Monoclinic YBiS3 from first principles

This crystal was derived from YSbS3 (P21/m) by replacing Sb by Bi.

Structure relaxed by r2SCAN in our DFT code. Also run on that structure: the hybrid HSE06 (VASP). Relaxed separately: PBEsol (our DFT code).

Computing times, on virtual CPUs of a shared AMD EPYC server
Method | k-points | One run
r2SCAN (our DFT code) | 4×7×4 | 59 s on 1 CPU
PBEsol (our DFT code) | 4×7×4 | 39 s on 1 CPU
HSE06 (VASP) | 2×4×2 | not given
DD-r2SCANH (our DFT code) | 2×4×2 | 75 s on 1 CPU
One run is the wall time to compute the 10-atom cell from scratch, at fixed geometry with those k-points, plus any analysis of its bands, orbitals and charges, which differs between methods. One run of DD-r2SCANH (our DFT code) leaves out the run for its permittivity.

Spin-orbit coupling is left out of the properties listed below, though the crystal holds Bi. The formation energy's elemental references include the S8 molecule.

Property | Method and value
Band gap (eV) | r2SCAN gives 1.23, HSE06 gives 1.59, PBEsol gives 0.81
Formation energy (eV/atom) | r2SCAN gives −1.396, PBEsol gives −1.241
Volume per atom (Å³) | r2SCAN gives 24.33, PBEsol gives 23.34
Bulk modulus (GPa) | PBEsol gives 62

In r2SCAN the valence edge is mainly S p; the conduction edge is mainly Bi p and S p.

At 0 K, r2SCAN finds no imaginary vibration at the zone centre.

The crystal is monoclinic (P21/m). Its primitive cell in JSON:
{"lattice_angstrom": [[7.5525, 0.0, -0.0595], [0.0, 4.1146, 0.0], [-0.2571, 0.0, 7.832]], "species": ["S", "S", "S", "S", "S", "S", "Y", "Y", "Bi", "Bi"], "fractional": [[0.1177, 0.75, 0.6238], [0.8823, 0.25, 0.3762], [0.4445, 0.75, 0.33], [0.5555, 0.25, 0.67], [0.8115, 0.75, 0.9787], [0.1885, 0.25, 0.0213], [0.0828, 0.75, 0.2397], [0.9172, 0.25, 0.7603], [0.4036, 0.75, 0.8195], [0.5964, 0.25, 0.1805]]}